Computed properties of TlGeBiI6 (P312)

This crystal was derived from CsGeBiBr6 (P312) by replacing Br by I, then replacing Cs by Tl.

The geometry is from HSE06 (our DFT code, 420 eV cutoff) under symmetry constraints. Single-point runs followed with r2SCAN+D3(BJ) (GPAW). Values from r2SCAN (our DFT code) and the machine-learned potential PET-OMat-S+D3(BJ) follow a separate relaxation.

Computing times, on virtual CPUs of a shared AMD EPYC server
Method | k-points | One run
HSE06 (our DFT code) | 4×4×3 | 72 s on 4 CPUs
HSE06 (VASP) | 2×2×2 | not given
r2SCAN (our DFT code) | 4×4×3 | 76 s on 1 CPU
r2SCAN+D3(BJ) (GPAW) | 4×4×3 | not given
MS0 (VASP) | 4×4×3 | not given
B1WC (VASP) | 2×2×2 | not given
PET-OMat-S+D3(BJ) | n/a | under 1 s on 1 CPU
One run is the wall time to compute the 9-atom cell from scratch, at fixed geometry with those k-points, plus any analysis of its bands, orbitals and charges, which differs between methods. Semilocal runs correct the energies, forces and stresses of HSE06 (VASP) for a coarse k-mesh, and a single run's time leaves them out.

Spin-orbit coupling is left out of the properties listed below, though the crystal holds Bi, I and Tl. The formation energy's elemental references include the I2 molecule.

Band gap (eV): HSE06 gives 2.42, r2SCAN gives 1.98, r2SCAN+D3(BJ) gives 2.10
Formation energy (eV/atom): HSE06 gives −0.577, r2SCAN gives −0.647, PET-OMat-S+D3(BJ) gives −0.732
Volume per atom (Å³): HSE06 gives 45.43, r2SCAN gives 44.54, PET-OMat-S+D3(BJ) gives 42.48
Bulk modulus (GPa): PET-OMat-S+D3(BJ) gives 16
Harmonic-mean electron mass (m_e): r2SCAN gives 0.435
Harmonic-mean hole mass (m_e): HSE06 gives 0.52, r2SCAN gives 0.50

In HSE06 the gap is nearly direct; the valence edge is mainly I p.

At 0 K, PBEsol in our DFT code finds a vibration that is very soft or unstable.

The crystal is trigonal (P312). Its primitive cell in extended XYZ format, in Å:
9
Lattice="7.7897 0 0 -3.8949 6.7461 0 0 0 7.7811" pbc="T T T"
Ge 3.895 2.249 3.891
I 2.843 0.048 5.663
I 6.327 2.438 5.663
I 2.515 4.26 5.663
I 5.275 4.26 2.118
I 4.946 0.048 2.118
I 1.463 2.438 2.118
Tl 0 0 0
Bi 0 4.497 3.891

Tl has 6 I at 3.55 Å; Ge has 6 I at 3.01 Å; Bi has 6 I at 3.09 Å.